Relaxed structures: Ba2AuTe2F2

In Ba2AuTe2F2, one Te atom in 8 was replaced by Br, Sb or I. All runs used one cell of 28 atoms, in which the atoms and the lattice relaxed.

Br substituting for Te in Ba2AuTe2F2 (P-4m2), 1 in 8, relaxed in r2SCAN:
28
Lattice="0 9.2414 0 -9.1942 0 0 4.5971 4.6207 8.92" pbc="T T T"
Au -4.597 0.484 0.287
Au -4.597 4.137 0.287
Te -6.912 4.682 1.449
Te -2.282 4.682 1.449
Te -6.912 9.18 1.449
Te -2.282 9.18 1.449
Ba 0 2.31 3.017
Ba -4.597 6.931 3.101
Ba 0 6.931 3.091
Ba -4.597 2.31 3.215
F 0 4.625 4.406
F 0 9.237 4.406
F -2.281 2.31 4.461
F 2.281 2.31 4.461
F -4.597 4.644 4.519
F -6.88 6.931 4.484
F -2.315 6.931 4.484
F -4.597 9.218 4.519
Ba -2.252 4.584 5.865
Ba 2.252 4.584 5.865
Ba -2.252 9.278 5.865
Ba 2.252 9.278 5.865
Br 0 11.552 7.021
Te 0 6.931 7.244
Te -4.597 11.552 7.412
Te -4.597 6.931 7.5
Au -4.597 4.628 8.853
Au -4.597 9.234 8.853

Br substituting for Te in Ba2AuTe2F2 (P-4m2), 1 in 8, relaxed in PBEsol:
28
Lattice="0 9.0876 0 -9.0791 0 0 4.5396 4.5438 8.8108" pbc="T T T"
Au -4.54 0.421 0.245
Au -4.54 4.122 0.245
Te -6.828 4.63 1.442
Te -2.251 4.63 1.442
Te -6.828 9.001 1.442
Te -2.251 9.001 1.442
Ba 0 2.272 2.941
Ba -4.54 6.816 3.076
Ba 0 6.816 3.059
Ba -4.54 2.272 3.152
F -2.24 2.272 4.394
F 2.24 2.272 4.394
F 0 4.535 4.358
F -2.282 6.816 4.443
F 2.282 6.816 4.443
F 0 9.097 4.358
F -4.54 4.561 4.464
F -4.54 9.071 4.464
Ba -2.222 4.5 5.805
Ba 2.222 4.5 5.805
Ba -2.222 9.131 5.805
Ba 2.222 9.131 5.805
Br 0 11.359 7.006
Te 0 6.816 7.156
Te -4.54 11.359 7.277
Te -4.54 6.816 7.388
Au -4.54 4.538 8.752
Au -4.54 9.094 8.752

Sb substituting for Te in Ba2AuTe2F2 (P-4m2), 1 in 8, relaxed in r2SCAN:
28
Lattice="0 9.3063 0 -9.2147 0 0 4.6074 4.6532 8.7435" pbc="T T T"
Au 0 0.008 0.011
Au 0 4.645 0.011
Te -6.896 4.653 1.428
Te -2.319 4.653 1.428
Te -6.896 9.307 1.428
Te -2.319 9.307 1.428
Ba -4.607 2.327 3.05
Ba 0 2.327 2.968
Ba -4.607 6.98 2.998
Ba 0 6.98 2.952
F -2.281 6.98 4.345
F 2.281 6.98 4.345
F 0 4.637 4.361
F -4.607 4.653 4.354
F -4.607 9.306 4.354
F 0 9.323 4.361
F -2.249 11.633 4.408
F 2.249 11.633 4.408
Ba -2.322 4.703 5.733
Ba 2.322 4.703 5.733
Ba -2.322 9.256 5.733
Ba 2.322 9.256 5.733
Te -4.607 6.98 7.247
Te 0 6.98 7.317
Te -4.607 11.633 7.314
Sb 0 11.633 7.529
Au 0 9.332 8.715
Au 0 13.934 8.715

Sb substituting for Te in Ba2AuTe2F2 (P-4m2), 1 in 8, relaxed in PBEsol:
28
Lattice="0 9.1954 0 -9.1044 0 0 4.5522 4.5977 8.6093" pbc="T T T"
Au 0 0.012 0.004
Au 0 4.585 0.004
Te -6.816 4.599 1.42
Te -2.288 4.599 1.42
Te -6.816 9.194 1.42
Te -2.288 9.194 1.42
Ba 0 2.299 2.916
Ba -4.552 6.897 2.939
Ba 0 6.897 2.901
Ba -4.552 2.299 2.992
F -4.552 4.598 4.289
F 0 4.584 4.292
F -2.256 6.897 4.281
F 2.256 6.897 4.281
F -4.552 9.195 4.289
F 0 9.209 4.292
F -2.226 11.494 4.339
F 2.226 11.494 4.339
Ba -2.292 4.643 5.653
Ba 2.292 4.643 5.653
Ba -2.292 9.15 5.653
Ba 2.292 9.15 5.653
Te -4.552 6.897 7.13
Te 0 6.897 7.184
Te -4.552 11.494 7.197
Sb 0 11.494 7.391
Au 0 4.592 8.588
Au 0 9.201 8.588

I substituting for Te in Ba2AuTe2F2 (P-4m2), 1 in 8, relaxed in r2SCAN:
28
Lattice="0 9.2946 0 -9.1953 0 0 4.5977 4.6473 8.926" pbc="T T T"
Au -4.598 0.496 0.294
Au -4.598 4.151 0.294
Te -6.924 4.67 1.47
Te -2.271 4.67 1.47
Te -6.924 9.272 1.47
Te -2.271 9.272 1.47
Ba 0 2.324 3.032
Ba -4.598 6.971 3.019
Ba 0 6.971 3.067
Ba -4.598 2.324 3.208
F 0 4.656 4.417
F -6.869 6.971 4.448
F -2.327 6.971 4.448
F 0 9.286 4.417
F -4.598 4.685 4.481
F -4.598 9.257 4.481
F -2.279 11.618 4.487
F 2.279 11.618 4.487
Ba -2.282 4.648 5.826
Ba 2.282 4.648 5.826
Ba -2.282 9.294 5.826
Ba 2.282 9.294 5.826
Te 0 6.971 7.249
I 0 11.618 7.32
Te -4.598 11.618 7.425
Te -4.598 6.971 7.507
Au -4.598 4.649 8.85
Au -4.598 9.293 8.85

I substituting for Te in Ba2AuTe2F2 (P-4m2), 1 in 8, relaxed in PBEsol:
28
Lattice="0 9.1543 0 -9.0887 0 0 4.5444 4.5772 8.774" pbc="T T T"
Au -4.544 0.399 0.22
Au -4.544 4.179 0.22
Te -6.843 4.61 1.461
Te -2.246 4.61 1.461
Te -6.843 9.121 1.461
Te -2.246 9.121 1.461
Ba 0 2.289 2.951
Ba -4.544 6.866 2.974
Ba 0 6.866 3.015
Ba -4.544 2.289 3.111
F -4.544 4.606 4.401
F 0 4.572 4.353
F -6.789 6.866 4.383
F -2.3 6.866 4.383
F -4.544 9.126 4.401
F 0 9.159 4.353
F -2.245 11.443 4.407
F 2.245 11.443 4.407
Ba -2.258 4.572 5.739
Ba 2.258 4.572 5.739
Ba -2.258 9.16 5.739
Ba 2.258 9.16 5.739
Te 0 6.866 7.122
Te -4.544 11.443 7.271
I 0 11.443 7.265
Te -4.544 6.866 7.365
Au -4.544 4.569 8.717
Au -4.544 9.163 8.717

I substituting for Te in Ba2AuTe2F2 (P-4m2), 1 in 8, relaxed in r2SCAN+SOC:
28
Lattice="0 9.3019 0 -9.205 0 0 4.6025 4.651 8.8732" pbc="T T T"
Au -4.603 0.477 0.285
Au -4.603 4.174 0.285
Te -6.931 4.67 1.456
Te -2.274 4.67 1.456
Te -6.931 9.283 1.456
Te -2.274 9.283 1.456
Ba 0 2.325 3.013
Ba -4.603 6.976 2.996
Ba 0 6.976 3.043
Ba -4.603 2.325 3.183
F 0 4.658 4.392
F -6.876 6.976 4.417
F -2.329 6.976 4.417
F 0 9.295 4.392
F -4.603 4.688 4.454
F -4.603 9.265 4.454
F -2.281 11.627 4.463
F 2.281 11.627 4.463
Ba -2.286 4.655 5.798
Ba 2.286 4.655 5.798
Ba -2.286 9.297 5.798
Ba 2.286 9.297 5.798
Te 0 6.976 7.208
I 0 11.627 7.29
Te -4.603 11.627 7.389
Te -4.603 6.976 7.458
Au -4.603 4.652 8.803
Au -4.603 9.301 8.803
